PbHgSeS (Cm)

This crystal was derived from CdHgSeTe (R3m; itself made from CdTe by substitution) by replacing Cd by Mg, then replacing Te by S, then replacing Mg by Pb.

How was it computed?
Our DFT code relaxed the cell in PBE, with our DFT code's soft PAW datasets, plane waves to 420 eV, Gaussian smearing of 0.02 eV. That geometry also served for G0W0@PBE (VASP).

Computing times, on virtual CPUs of a shared Intel Xeon (Granite Rapids) server
Method | k-points | One run
PBE (our DFT code) | 9×9×5 | not given
GLLB-SC (GPAW) | 9×9×5 | 2.5 min on 2 CPUs
PBE0@PBE (GPAW) | 5×5×3 | 3.8 min on 2 CPUs
G0W0@PBE (VASP) | 4×4×2 | not given
One run is the wall time to compute the 4-atom cell from scratch, at fixed geometry with those k-points, plus any analysis of its bands, orbitals and charges, which differs between methods.

The G0W0@PBE k-mesh misses a band edge, which was reached by a step of 0.35 eV along the PBE bands. Spin-orbit coupling is left out of the properties listed below, though the crystal holds Hg and Pb. The formation energy's elemental references include the S8 molecule.

Where are the atoms?
The crystal is monoclinic (Cm). Its primitive cell in POSCAR format:
PbHgSeS
1.0
-4.3011 0.0047 -0.0359
-2.1546 3.7225 -0.0359
2.0855 -1.2041 -8.2598
Se Pb S Hg
1 1 1 1
Direct
0.8886 0.8886 0.6629
0.4994 0.4994 0.4858
0.3595 0.3595 0.0899
0.0026 0.0026 0.0115

What is known of its stability?
At 0 K, PBE finds it unstable against strain, though PBE in the program VASP finds no imaginary vibration at the zone centre.

What does the calculation predict?
Property | Method and value
Band gap (eV) | PBE gives 0.41, G0W0@PBE gives 0.91
Formation energy (eV/atom) | PBE gives −0.247
Volume per atom (Å³) | PBE gives 33.13
Harmonic-mean electron mass (m_e) | PBE gives 0.207

In PBE the gap is indirect; the valence edge is mainly Se p and S p; the conduction edge is mainly Hg s and Se p. The hybrid PBE0@PBE in the program GPAW disagrees on the band gap, giving 1.59 eV. Local-orbital PBE+D3(BJ) in the program CP2K has no result, as its relaxation didn't settle in 14 steps. Local-orbital RPBE in the program SIESTA has no result, as it relaxes the crystal to another structure.